Relaxed structures: In7PAsSb5

One point defect at a time was put into In7PAsSb5: In vacancy (site 2 of 7); Sb vacancy (site 3 of 5); As-on-Sb antisite (site 3 of 5). The perfect cell has 28 atoms. Its lattice was held, and the atoms relaxed.

A neutral In vacancy (site 2 of 7) in In7PAsSb5 (P1), 28-atom cell, relaxed in r2SCAN:
27
Lattice="-7.5069 -2.2596 -0.0063 0.0029 -9.048 0.002 -1.3513 -4.5265 13.4949" pbc="T T T"
In -7.458 -6.823 0.055
Sb -2.738 -8.808 0.723
Sb -2.765 -4.867 0.831
In -3.446 -2.279 1.853
As -5.851 -6.755 2.188
As -6.087 -11.296 2.291
In -6.762 -8.938 3.477
In -6.697 -4.59 3.538
Sb -2.163 -6.702 3.645
Sb -1.955 -2.244 4.272
In -2.692 -8.899 5.608
In -2.641 -4.618 5.674
Sb -5.504 -8.996 6.085
Sb -5.434 -4.549 6.146
In -6.105 -11.29 7.654
In -6.078 -6.787 7.792
Sb -1.39 -9 8.214
Sb -1.366 -4.563 8.278
In -1.974 -11.295 9.855
In -1.964 -6.804 9.939
Sb -4.821 -11.318 10.207
Sb -4.8 -6.83 10.387
In -5.651 -13.528 11.795
In -5.682 -9.156 11.843
P -8.219 -13.567 12.145
P -8.252 -9.085 12.224
In -8.822 -6.779 13.466

A neutral In vacancy (site 2 of 7) in In7PAsSb5 (P1), 28-atom cell, relaxed in PBEsol:
27
Lattice="-7.4667 -2.2473 -0.0085 0.0038 -9.0021 0.0027 -1.3393 -4.5045 13.4099" pbc="T T T"
In -7.411 -6.786 0.073
Sb -2.735 -8.69 0.762
Sb -2.752 -4.874 0.838
In -3.42 -2.258 1.811
As -5.738 -6.737 2.166
As -6.048 -11.238 2.285
In -6.755 -8.885 3.446
Sb -2.209 -6.691 3.537
In -6.643 -4.587 3.498
Sb -1.935 -2.251 4.227
In -2.666 -8.853 5.555
In -2.618 -4.628 5.616
Sb -5.473 -8.95 6.035
Sb -5.4 -4.532 6.102
In -6.069 -11.233 7.609
In -6.039 -6.757 7.754
Sb -1.385 -8.955 8.157
Sb -1.36 -4.546 8.217
In -1.953 -11.239 9.798
In -1.949 -6.77 9.888
Sb -4.786 -11.25 10.148
Sb -4.769 -6.784 10.337
In -5.619 -13.445 11.745
In -5.655 -9.099 11.789
P -8.175 -13.494 12.078
P -8.215 -9.032 12.163
In -8.777 -15.737 13.397

A neutral Sb vacancy (site 3 of 5) in In7PAsSb5 (P1), 28-atom cell, relaxed in r2SCAN:
27
Lattice="-7.5069 -2.2596 -0.0063 0.0029 -9.048 0.002 -1.3513 -4.5265 13.4949" pbc="T T T"
Sb -2.763 -4.521 0.386
Sb -2.722 -9.08 0.519
In -3.518 -6.758 1.942
In -3.42 -2.333 2.031
As -6.082 -11.355 2.257
As -6.155 -6.78 2.284
In -6.744 -9.114 3.58
In -6.657 -4.512 3.708
Sb -1.965 -6.768 4.344
Sb -1.916 -2.43 4.479
In -2.649 -9.094 5.788
Sb -5.467 -9.027 6.123
Sb -5.113 -4.609 6.158
In -2.043 -4.688 6.363
In -6.623 -6.723 7.409
In -6.026 -11.391 7.552
Sb -1.282 -9.017 8.29
In -2.149 -6.578 9.645
Sb -5.097 -6.772 9.912
In -2.082 -11.007 10.115
Sb -4.874 -11.328 10.164
In -5.759 -8.988 11.543
In -5.646 -13.641 11.626
P -8.322 -9.007 11.992
P -8.178 -13.564 12.209
In -8.788 -11.24 13.406
In -8.78 -6.829 13.416

A neutral Sb vacancy (site 3 of 5) in In7PAsSb5 (P1), 28-atom cell, relaxed in PBEsol:
27
Lattice="-7.4667 -2.2473 -0.0085 0.0038 -9.0021 0.0027 -1.3393 -4.5045 13.4099" pbc="T T T"
Sb -2.759 -4.495 0.369
Sb -2.705 -9.042 0.562
In -3.51 -6.708 1.947
In -3.406 -2.348 2.064
As -6.068 -11.302 2.246
As -6.145 -6.736 2.246
In -6.733 -9.056 3.546
In -6.669 -4.496 3.685
Sb -1.974 -6.709 4.358
Sb -1.939 -2.538 4.532
In -2.64 -9.085 5.72
Sb -5.446 -8.96 6.079
Sb -5.012 -4.567 6.057
In -1.976 -4.768 6.546
In -6.512 -6.619 7.366
In -5.984 -11.344 7.473
Sb -1.267 -8.968 8.207
In -2.125 -6.495 9.472
Sb -5.029 -6.726 9.848
In -2.067 -10.926 10.048
Sb -4.85 -11.278 10.089
In -5.734 -8.941 11.449
In -5.597 -13.576 11.577
P -8.295 -8.931 11.841
P -8.125 -13.49 12.128
In -8.744 -11.155 13.274
In -8.733 -6.794 13.312

A neutral As-on-Sb antisite (site 3 of 5) in In7PAsSb5 (P1), 28-atom cell, relaxed in r2SCAN:
28
Lattice="-7.5069 -2.2596 -0.0063 0.0029 -9.048 0.002 -1.3513 -4.5265 13.4949" pbc="T T T"
Sb -2.719 -4.518 0.434
Sb -2.713 -9.05 0.475
In -3.495 -6.769 1.946
In -3.485 -2.277 1.964
As -6.144 -6.779 2.239
As -6.13 -11.314 2.274
In -6.762 -9.042 3.594
In -6.757 -4.528 3.614
Sb -1.989 -6.753 4.35
Sb -1.994 -2.289 4.38
In -2.671 -9.031 5.86
In -2.612 -4.537 6.006
Sb -5.482 -9.019 6.14
Sb -5.445 -4.555 6.153
In -6.117 -11.315 7.646
In -6.261 -6.782 7.698
Sb -1.338 -9.052 8.352
As -1.343 -4.524 8.371
In -1.945 -11.399 9.847
In -1.955 -6.702 9.829
Sb -4.788 -11.334 10.143
Sb -4.809 -6.765 10.129
In -5.663 -13.579 11.62
In -5.643 -9.045 11.573
P -8.196 -13.591 12.117
P -8.185 -9.028 12.091
In -8.765 -11.303 13.36
In -8.755 -6.794 13.404

A neutral As-on-Sb antisite (site 3 of 5) in In7PAsSb5 (P1), 28-atom cell, relaxed in PBEsol:
28
Lattice="-7.4667 -2.2473 -0.0085 0.0038 -9.0021 0.0027 -1.3393 -4.5045 13.4099" pbc="T T T"
Sb -2.702 -4.495 0.427
Sb -2.696 -9.003 0.47
In -3.473 -6.734 1.934
In -3.463 -2.265 1.95
As -6.11 -6.744 2.221
As -6.095 -11.256 2.257
In -6.723 -8.996 3.567
In -6.722 -4.505 3.586
Sb -1.975 -6.717 4.324
Sb -1.983 -2.278 4.355
In -2.654 -8.985 5.826
In -2.595 -4.514 5.972
Sb -5.451 -8.971 6.097
Sb -5.414 -4.535 6.108
In -6.079 -11.258 7.592
In -6.224 -6.748 7.648
Sb -1.326 -9.007 8.304
As -1.333 -4.501 8.324
In -1.931 -11.34 9.79
In -1.94 -6.67 9.771
Sb -4.758 -11.278 10.077
Sb -4.777 -6.732 10.064
In -5.631 -13.51 11.546
In -5.612 -9.001 11.497
P -8.149 -13.522 12.043
P -8.138 -8.983 12.016
In -8.713 -11.246 13.269
In -8.704 -6.76 13.314
